Relaxed structures: CuFeSe2

The amount of Co in CuFeSe2 was varied, by putting it in place of one Cu atom in cells of 32 and 16 atoms. In each cell the atoms and the lattice relaxed.

Co substituting for Cu in CuFeSe2 (P4/nmm), 12.5% Co, spin-polarized, relaxed in rev-vdW-DF2 (VASP):
{"group": "I-4m2", "cell": {"a": 7.32, "c": 22.304}, "sites": [["Co", "2a", 0, 0, 0], ["Cu", "2b", 0, 0, 0.5], ["Cu", "4f", 0, 0.5, 0.5022], ["Cu", "8g", 0.2451, 0.2451, 0.5], ["Fe", "2c", 0, 0.5, 0.25], ["Fe", "2d", 0, 0.5, 0.75], ["Fe", "4e", 0, 0, 0.2504], ["Fe", "8h", 0.2496, 0.2504, 0.25], ["Se", "8i", 0, 0.2391, 0.0687], ["Se", "8i", 0, 0.2485, 0.5739], ["Se", "8i", 0, 0.2496, 0.8128], ["Se", "8i", 0, 0.2504, 0.3132]]}

Co substituting for Cu in CuFeSe2 (P4/nmm), 25% Co, spin-polarized, relaxed in rev-vdW-DF2 (VASP):
{"group": "I-42m", "cell": {"a": 5.192, "c": 22.146}, "sites": [["Co", "2a", 0, 0, 0], ["Cu", "2b", 0, 0, 0.5], ["Cu", "4c", 0, 0.5, 0], ["Fe", "4d", 0, 0.5, 0.25], ["Fe", "4e", 0, 0, 0.2501], ["Se", "8i", 0.2388, 0.2388, 0.0709], ["Se", "8i", 0.2499, 0.2499, 0.8131]]}
